Relaxed structures: Hg

The amount of Cd in Hg was varied, by putting it in place of one Hg atom (site 1 of 2) in cells of 36, 16 and 4 atoms. In each cell the atoms and the lattice relaxed.

Hg (P63/mmc), relaxed in r2SCAN (our DFT code) (doubtful):
{"group": "P6_3/mmc", "cell": {"a": 3.418, "c": 10.96}, "sites": [["Hg", "2a", 0, 0, 0], ["Hg", "2c", "1/3", "2/3", 0.25]]}

Hg (P63/mmc), relaxed in optB88-vdW (Quantum ESPRESSO):
{"group": "P6_3/mmc", "cell": {"a": 3.506, "c": 11.161}, "sites": [["Hg", "2a", 0, 0, 0], ["Hg", "2c", "1/3", "2/3", 0.25]]}

Hg (P63/mmc), relaxed in r2SCAN+D3(BJ)-ATM (our DFT code):
{"group": "P6_3/mmc", "cell": {"a": 3.368, "c": 10.712}, "sites": [["Hg", "2a", 0, 0, 0], ["Hg", "2c", "1/3", "2/3", 0.25]]}

Hg (P63/mmc), relaxed in B3LYP (our DFT code):
{"group": "P6_3/mmc", "cell": {"a": 4.213, "c": 13.532}, "sites": [["Hg", "2a", 0, 0, 0], ["Hg", "2c", "1/3", "2/3", 0.25]]}

Hg (P63/mmc), relaxed in HSE06 (our DFT code):
{"group": "P6_3/mmc", "cell": {"a": 3.408, "c": 11.151}, "sites": [["Hg", "2a", 0, 0, 0], ["Hg", "2c", "1/3", "2/3", 0.25]]}

Cd substituting for Hg (site 1 of 2) in Hg (P63/mmc), 2.78% Cd, relaxed in r2SCAN (our DFT code) (doubtful: the cells may differ in a second way, such as a distortion that only some of them made, so their differences needn't come from the stated change):
{"group": "P-3m1", "cell": {"a": 10.046, "c": 11.34}, "sites": [["Cd", "1a", 0, 0, 0], ["Hg", "1b", 0, 0, 0.5], ["Hg", "2d", "1/3", "2/3", 0.4387], ["Hg", "2d", "1/3", "2/3", 0.9562], ["Hg", "6g", 0, 0.3247, 0], ["Hg", "6h", 0, 0.3397, 0.5], ["Hg", "6i", 0.1037, 0.5519, 0.2197], ["Hg", "6i", 0.1106, 0.2212, 0.249], ["Hg", "6i", 0.2241, 0.4482, 0.7213]]}

Cd substituting for Hg (site 1 of 2) in Hg (P63/mmc), 2.78% Cd, relaxed in PBEsol (our DFT code) (doubtful: the cells may differ in a second way, such as a distortion that only some of them made, so their differences needn't come from the stated change):
{"group": "P-3m1", "cell": {"a": 9.53, "c": 10.684}, "sites": [["Cd", "1a", 0, 0, 0], ["Hg", "1b", 0, 0, 0.5], ["Hg", "2d", "1/3", "2/3", 0.4623], ["Hg", "2d", "1/3", "2/3", 0.9662], ["Hg", "6g", 0, 0.3279, 0], ["Hg", "6h", 0, 0.3368, 0.5], ["Hg", "6i", 0.1091, 0.5545, 0.2289], ["Hg", "6i", 0.111, 0.2219, 0.25], ["Hg", "6i", 0.2229, 0.4458, 0.7302]]}

Cd substituting for Hg (site 1 of 2) in Hg (P63/mmc), 2.78% Cd, relaxed in LDA (CP2K) (doubtful: the cells may differ in a second way, such as a distortion that only some of them made, so their differences needn't come from the stated change):
{"group": "P-3m1", "cell": {"a": 9.363, "c": 10.554}, "sites": [["Cd", "1a", 0, 0, 0], ["Hg", "1b", 0, 0, 0.5], ["Hg", "2d", "1/3", "2/3", 0.4632], ["Hg", "2d", "1/3", "2/3", 0.9683], ["Hg", "6g", 0, 0.3284, 0], ["Hg", "6h", 0, 0.3364, 0.5], ["Hg", "6i", 0.1084, 0.5542, 0.2303], ["Hg", "6i", 0.1111, 0.2222, 0.2499], ["Hg", "6i", 0.2228, 0.4457, 0.7303]]}

Cd substituting for Hg (site 1 of 2) in Hg (P63/mmc), 6.25% Cd, relaxed in r2SCAN (our DFT code):
{"group": "P-3m1", "cell": {"a": 6.773, "c": 10.79}, "sites": [["Cd", "1a", 0, 0, 0], ["Hg", "1b", 0, 0, 0.5], ["Hg", "2d", "1/3", "2/3", 0.747], ["Hg", "3e", 0, 0.5, 0], ["Hg", "3f", 0, 0.5, 0.5], ["Hg", "6i", 0.1653, 0.3306, 0.2475]]}

Cd substituting for Hg (site 1 of 2) in Hg (P63/mmc), 6.25% Cd, relaxed in PBEsol (our DFT code):
{"group": "P-3m1", "cell": {"a": 6.396, "c": 10.376}, "sites": [["Cd", "1a", 0, 0, 0], ["Hg", "1b", 0, 0, 0.5], ["Hg", "2d", "1/3", "2/3", 0.7467], ["Hg", "3e", 0, 0.5, 0], ["Hg", "3f", 0, 0.5, 0.5], ["Hg", "6i", 0.166, 0.3321, 0.2473]]}

Cd substituting for Hg (site 1 of 2) in Hg (P63/mmc), 6.25% Cd, relaxed in HSE06 (our DFT code):
{"group": "P-3m1", "cell": {"a": 6.993, "c": 10.514}, "sites": [["Cd", "1a", 0, 0, 0], ["Hg", "1b", 0, 0, 0.5], ["Hg", "2d", "1/3", "2/3", 0.7463], ["Hg", "3e", 0, 0.5, 0], ["Hg", "3f", 0, 0.5, 0.5], ["Hg", "6i", 0.166, 0.332, 0.2479]]}

Cd substituting for Hg (site 1 of 2) in Hg (P63/mmc), 6.25% Cd, relaxed in LDA (CP2K):
{"group": "P-3m1", "cell": {"a": 6.305, "c": 10.218}, "sites": [["Cd", "1a", 0, 0, 0], ["Hg", "1b", 0, 0, 0.5], ["Hg", "2d", "1/3", "2/3", 0.7472], ["Hg", "3e", 0, 0.5, 0], ["Hg", "3f", 0, 0.5, 0.5], ["Hg", "6i", 0.1663, 0.3326, 0.2479]]}

Cd substituting for Hg (site 1 of 2) in Hg (P63/mmc), 25% Cd, relaxed in r2SCAN (our DFT code) (doubtful):
4
Lattice="3.2432 0 0 -1.6216 2.8087 0 0 0 10.8057" pbc="T T T"
Cd 0 0 0
Hg 0 1.872 2.659
Hg 0 0 5.403
Hg 1.622 0.936 8.147

Cd substituting for Hg (site 1 of 2) in Hg (P63/mmc), 25% Cd, relaxed in PBEsol (our DFT code):
4
Lattice="3.1508 0 0 -1.5754 2.7286 0 0 0 10.4812" pbc="T T T"
Cd 0 0 0
Hg 0 1.819 2.585
Hg 0 0 5.241
Hg 1.575 0.91 7.896

Cd substituting for Hg (site 1 of 2) in Hg (P63/mmc), 25% Cd, relaxed in optB88-vdW (Quantum ESPRESSO):
4
Lattice="3.3098 0 0 -1.6549 2.8664 0 0 0 10.9667" pbc="T T T"
Cd 0 0 0
Hg 0 1.911 2.707
Hg 0 0 5.483
Hg 1.655 0.955 8.26

Cd substituting for Hg (site 1 of 2) in Hg (P63/mmc), 25% Cd, relaxed in r2SCAN+D3(BJ)-ATM (our DFT code):
4
Lattice="3.2099 0 0 -1.6049 2.7798 0 0 0 10.7013" pbc="T T T"
Cd 0 0 0
Hg 0 1.853 2.635
Hg 0 0 5.351
Hg 1.605 0.927 8.067

Cd substituting for Hg (site 1 of 2) in Hg (P63/mmc), 25% Cd, relaxed in HSE06 (our DFT code):
4
Lattice="3.188 0 0 -1.594 2.7609 0 0 0 11.328" pbc="T T T"
Cd 0 0 0
Hg 0 1.841 2.802
Hg 0 0 5.664
Hg 1.594 0.92 8.526

Cd substituting for Hg (site 1 of 2) in Hg (P63/mmc), 25% Cd, relaxed in LDA (CP2K):
4
Lattice="3.0773 0 0 -1.5387 2.665 0 0 0 10.5674" pbc="T T T"
Cd 0 0 0
Hg 0 1.777 2.613
Hg 0 0 5.284
Hg 1.539 0.888 7.954
